Relaxed structures: Pb4SSe3

In Pb4SSe3, every Pb atom was replaced by Cd or Sn. Each began in the structure of Pb4SSe3, and the atoms and the lattice relaxed within its symmetry.

Cd4SSe3 (P4/mmm), relaxed in r2SCAN+rVV10 (VASP):
{"group": "P4/mmm", "cell": {"a": 3.971, "c": 11.212}, "sites": [["Cd", "1a", 0, 0, 0], ["Cd", "1b", 0, 0, 0.5], ["Cd", "2h", 0.5, 0.5, 0.2426], ["S", "1c", 0.5, 0.5, 0], ["Se", "1d", 0.5, 0.5, 0.5], ["Se", "2g", 0, 0, 0.2469]]}

Cd4SSe3 (P4/mmm), relaxed in rev-vdW-DF2 (Quantum ESPRESSO):
{"group": "P4/mmm", "cell": {"a": 3.977, "c": 11.268}, "sites": [["Cd", "1a", 0, 0, 0], ["Cd", "1b", 0, 0, 0.5], ["Cd", "2h", 0.5, 0.5, 0.2421], ["S", "1c", 0.5, 0.5, 0], ["Se", "1d", 0.5, 0.5, 0.5], ["Se", "2g", 0, 0, 0.2471]]}

Sn4SSe3 (Pmm2), relaxed in r2SCAN+rVV10 (VASP):
{"group": "Pmm2", "cell": {"a": 4.183, "b": 11.894, "c": 4.257}, "sites": [["S", "1d", 0.5, 0.5, 0.2122], ["Se", "1c", 0.5, 0, 0.2333], ["Se", "2g", 0, 0.2507, 0.7357], ["Sn", "1a", 0, 0, 0.7679], ["Sn", "1b", 0, 0.5, 0.7902], ["Sn", "2h", 0.5, 0.2544, 0.2625]]}

Sn4SSe3 (Pmm2), relaxed in rev-vdW-DF2 (Quantum ESPRESSO):
{"group": "Pmm2", "cell": {"a": 4.219, "b": 11.957, "c": 4.254}, "sites": [["S", "1d", 0.5, 0.5, 0.2218], ["Se", "1c", 0.5, 0, 0.2398], ["Se", "2g", 0, 0.2509, 0.741], ["Sn", "1a", 0, 0, 0.761], ["Sn", "1b", 0, 0.5, 0.7833], ["Sn", "2h", 0.5, 0.2549, 0.2561]]}

Sn4SSe3 (Pmm2), held on the lattice of Pb4SSe3, relaxed in r2SCAN+rVV10 (VASP):
{"group": "Pmm2", "cell": {"a": 4.309, "b": 12.223, "c": 4.319}, "sites": [["S", "1d", 0.5, 0.5, 0.2039], ["Se", "1c", 0.5, 0, 0.2207], ["Se", "2g", 0, 0.251, 0.7209], ["Sn", "1a", 0, 0, 0.7789], ["Sn", "1b", 0, 0.5, 0.8041], ["Sn", "2h", 0.5, 0.2544, 0.2753]]}

Sn4SSe3 (Pmm2), held on the lattice of Pb4SSe3, relaxed in rev-vdW-DF2 (Quantum ESPRESSO):
{"group": "Pmm2", "cell": {"a": 4.323, "b": 12.263, "c": 4.33}, "sites": [["S", "1d", 0.5, 0.5, 0.2101], ["Se", "1c", 0.5, 0, 0.2258], ["Se", "2g", 0, 0.2512, 0.7256], ["Sn", "1a", 0, 0, 0.7743], ["Sn", "1b", 0, 0.5, 0.7992], ["Sn", "2h", 0.5, 0.2548, 0.2697]]}
